Relaxed structures: InGaSbAs

In InGaSbAs, every Ga atom was replaced by B or Al. Each began in the structure of InGaSbAs, and the atoms and the lattice relaxed within its symmetry.

InAlSbAs (R3m), relaxed in PBE:
{"group": "R3m", "cell": {"a": 4.362, "c": 21.617}, "sites": [["Al", "3a", 0, 0, 0.495], ["As", "3a", 0, 0, 0.1299], ["In", "3a", 0, 0, 0.0061], ["Sb", "3a", 0, 0, 0.619]]}

InAlSbAs (R3m), held on the lattice of InGaSbAs, relaxed in PBE:
{"group": "R3m", "cell": {"a": 4.385, "c": 21.672}, "sites": [["Al", "3a", 0, 0, 0.505], ["As", "3a", 0, 0, 0.8702], ["In", "3a", 0, 0, 0.9941], ["Sb", "3a", 0, 0, 0.3808]]}
